Hexagonal ReAsF from first principles

The starting structure is that of MoS2 (P6_3/mmc), with S replaced by equal parts of As and F and Mo replaced by Re in one ordered arrangement.

Method
The geometry is from PBE+D3(BJ) (GPAW, 600 eV cutoff) under symmetry constraints. Values from optB86b-vdW (VASP) follow a separate relaxation.

Computing times, on virtual CPUs of a shared server
Method | k-points | One run
PBE+D3(BJ) (GPAW) | 15×15×3 | 1.9 min on 2 CPUs
optB86b-vdW (VASP) | 15×15×3 | not given
r2SCAN+rVV10 (VASP) | 15×15×3 | not given
One run is the wall time to compute the 6-atom cell from scratch, at fixed geometry with those k-points, plus any analysis of its bands, orbitals and charges, which differs between methods.

A machine-learned potential finds that this structure, once disturbed, distorts and gains at least 423 meV per atom. The density of states is a broadened average over interpolated bands, and can be 20% or more from the value at the Fermi level itself.

Structure
The crystal is hexagonal (P-6m2). Its primitive cell in JSON:
{"lattice_angstrom": [[2.8259, 0.0, 0.0], [-1.413, 2.4473, 0.0], [0.0, 0.0, 12.7218]], "species": ["F", "F", "As", "As", "Re", "Re"], "fractional": [[0.6667, 0.3333, 0.3641], [0.6667, 0.3333, 0.6359], [0.3333, 0.6667, 0.1577], [0.3333, 0.6667, 0.8423], [0.6667, 0.3333, 0.0], [0.3333, 0.6667, 0.5]]}

Stability
At 0 K, PBE+D3(BJ) in the program VASP finds it unstable, with imaginary vibration at the zone centre (down to 273i cm⁻¹).

Properties
Property | PBE+D3(BJ) | optB86b-vdW
Formation energy (eV/atom) | −0.111 | −0.181
Volume per atom (Å³) | 14.66 | 14.85
Density of states at E_F (states/eV per atom) | 0.71 | 0.74

It has no band gap in PBE+D3(BJ), and the states at the Fermi level are mainly Re d.